Relaxed structures: Ga2Al2PAs3

In Ga2Al2PAs3, one P atom in 4 was replaced by C, N or Se. All runs used one cell of 32 atoms, in which the atoms and the lattice relaxed.

Ga2Al2PAs3 (P-4m2), relaxed in r2SCAN:
{"group": "P-4m2", "cell": {"a": 3.98, "c": 11.215}, "sites": [["Al", "2g", 0, 0.5, 0.119], ["As", "1d", 0, 0, 0.5], ["As", "2f", 0.5, 0.5, 0.2459], ["Ga", "2g", 0, 0.5, 0.6269], ["P", "1a", 0, 0, 0]]}

Ga2Al2PAs3 (P-4m2), relaxed in r2SCAN+D3(BJ)-ATM:
{"group": "P-4m2", "cell": {"a": 3.966, "c": 11.173}, "sites": [["Al", "2g", 0, 0.5, 0.119], ["As", "1d", 0, 0, 0.5], ["As", "2f", 0.5, 0.5, 0.2459], ["Ga", "2g", 0, 0.5, 0.6269], ["P", "1a", 0, 0, 0]]}

C substituting for P in Ga2Al2PAs3 (P-4m2), 1 in 4, relaxed in r2SCAN:
{"group": "I-4m2", "cell": {"a": 7.842, "c": 22.315}, "sites": [["Al", "8i", 0, 0.2147, 0.0496], ["Al", "8i", 0, 0.2546, 0.5591], ["As", "2c", 0, 0.5, 0.25], ["As", "2d", 0, 0.5, 0.75], ["As", "4e", 0, 0, 0.2536], ["As", "16j", 0.2425, 0.2455, 0.1204], ["C", "2a", 0, 0, 0], ["Ga", "8i", 0, 0.2478, 0.8133], ["Ga", "8i", 0, 0.2553, 0.3173], ["P", "2b", 0, 0, 0.5], ["P", "4f", 0, 0.5, 0.0023]]}

C substituting for P in Ga2Al2PAs3 (P-4m2), 1 in 4, relaxed in PBEsol:
{"group": "I-4m2", "cell": {"a": 7.833, "c": 22.269}, "sites": [["Al", "8i", 0, 0.2146, 0.0493], ["Al", "8i", 0, 0.2549, 0.5589], ["As", "2c", 0, 0.5, 0.25], ["As", "2d", 0, 0.5, 0.75], ["As", "4e", 0, 0, 0.2538], ["As", "16j", 0.2419, 0.2454, 0.1203], ["C", "2a", 0, 0, 0], ["Ga", "8i", 0, 0.2477, 0.8133], ["Ga", "8i", 0, 0.2553, 0.3174], ["P", "2b", 0, 0, 0.5], ["P", "4f", 0, 0.5, 0.003]]}

C substituting for P in Ga2Al2PAs3 (P-4m2), 1 in 4, relaxed in r2SCAN+D3(BJ)-ATM:
{"group": "I-4m2", "cell": {"a": 7.814, "c": 22.235}, "sites": [["Al", "8i", 0, 0.2148, 0.0496], ["Al", "8i", 0, 0.2546, 0.5591], ["As", "2c", 0, 0.5, 0.25], ["As", "2d", 0, 0.5, 0.75], ["As", "4e", 0, 0, 0.2537], ["As", "16j", 0.2424, 0.2455, 0.1204], ["C", "2a", 0, 0, 0], ["Ga", "8i", 0, 0.2477, 0.8133], ["Ga", "8i", 0, 0.2553, 0.3173], ["P", "2b", 0, 0, 0.5], ["P", "4f", 0, 0.5, 0.0025]]}

N substituting for P in Ga2Al2PAs3 (P-4m2), 1 in 4, relaxed in r2SCAN:
{"group": "I-4m2", "cell": {"a": 7.873, "c": 21.996}, "sites": [["Al", "8i", 0, 0.2148, 0.0499], ["Al", "8i", 0, 0.2541, 0.5592], ["As", "2c", 0, 0.5, 0.25], ["As", "2d", 0, 0.5, 0.75], ["As", "4e", 0, 0, 0.2562], ["As", "16j", 0.2419, 0.2419, 0.1195], ["Ga", "8i", 0, 0.2461, 0.8119], ["Ga", "8i", 0, 0.2587, 0.3186], ["N", "2a", 0, 0, 0], ["P", "2b", 0, 0, 0.5], ["P", "4f", 0, 0.5, 0.0019]]}

N substituting for P in Ga2Al2PAs3 (P-4m2), 1 in 4, relaxed in PBEsol:
{"group": "I-4m2", "cell": {"a": 7.871, "c": 21.914}, "sites": [["Al", "8i", 0, 0.2143, 0.0495], ["Al", "8i", 0, 0.2546, 0.559], ["As", "2c", 0, 0.5, 0.25], ["As", "2d", 0, 0.5, 0.75], ["As", "4e", 0, 0, 0.2568], ["As", "16j", 0.2414, 0.2415, 0.1194], ["Ga", "8i", 0, 0.2456, 0.8117], ["Ga", "8i", 0, 0.2591, 0.319], ["N", "2a", 0, 0, 0], ["P", "2b", 0, 0, 0.5], ["P", "4f", 0, 0.5, 0.0026]]}

N substituting for P in Ga2Al2PAs3 (P-4m2), 1 in 4, relaxed in r2SCAN+D3(BJ)-ATM:
{"group": "I-4m2", "cell": {"a": 7.846, "c": 21.909}, "sites": [["Al", "8i", 0, 0.2149, 0.0499], ["Al", "8i", 0, 0.2542, 0.5592], ["As", "2c", 0, 0.5, 0.25], ["As", "2d", 0, 0.5, 0.75], ["As", "4e", 0, 0, 0.2564], ["As", "16j", 0.2418, 0.2419, 0.1195], ["Ga", "8i", 0, 0.2459, 0.8118], ["Ga", "8i", 0, 0.2588, 0.3187], ["N", "2a", 0, 0, 0], ["P", "2b", 0, 0, 0.5], ["P", "4f", 0, 0.5, 0.0021]]}

Se substituting for P in Ga2Al2PAs3 (P-4m2), 1 in 4, relaxed in r2SCAN:
{"group": "I-4m2", "cell": {"a": 8.011, "c": 22.358}, "sites": [["Al", "8i", 0, 0.248, 0.5594], ["Al", "8i", 0, 0.2655, 0.0628], ["As", "2c", 0, 0.5, 0.25], ["As", "2d", 0, 0.5, 0.75], ["As", "4e", 0, 0, 0.2496], ["As", "16j", 0.2485, 0.2496, 0.6232], ["Ga", "8i", 0, 0.2498, 0.3128], ["Ga", "8i", 0, 0.2498, 0.8133], ["P", "2b", 0, 0, 0.5], ["P", "4f", 0, 0.5, 0.5015], ["Se", "2a", 0, 0, 0]]}

Se substituting for P in Ga2Al2PAs3 (P-4m2), 1 in 4, relaxed in PBEsol:
{"group": "I-4m2", "cell": {"a": 8.006, "c": 22.316}, "sites": [["Al", "8i", 0, 0.2478, 0.5593], ["Al", "8i", 0, 0.2653, 0.0627], ["As", "2c", 0, 0.5, 0.25], ["As", "2d", 0, 0.5, 0.75], ["As", "4e", 0, 0, 0.2497], ["As", "16j", 0.2483, 0.2497, 0.6233], ["Ga", "8i", 0, 0.2498, 0.8132], ["Ga", "8i", 0, 0.2499, 0.3129], ["P", "2b", 0, 0, 0.5], ["P", "4f", 0, 0.5, 0.5017], ["Se", "2a", 0, 0, 0]]}

Se substituting for P in Ga2Al2PAs3 (P-4m2), 1 in 4, relaxed in r2SCAN+D3(BJ)-ATM:
{"group": "I-4m2", "cell": {"a": 7.983, "c": 22.245}, "sites": [["Al", "8i", 0, 0.248, 0.5595], ["Al", "8i", 0, 0.2657, 0.0626], ["As", "2c", 0, 0.5, 0.25], ["As", "2d", 0, 0.5, 0.75], ["As", "4e", 0, 0, 0.2497], ["As", "16j", 0.2487, 0.2497, 0.6232], ["Ga", "8i", 0, 0.2497, 0.8133], ["Ga", "8i", 0, 0.2501, 0.3129], ["P", "2b", 0, 0, 0.5], ["P", "4f", 0, 0.5, 0.5017], ["Se", "2a", 0, 0, 0]]}
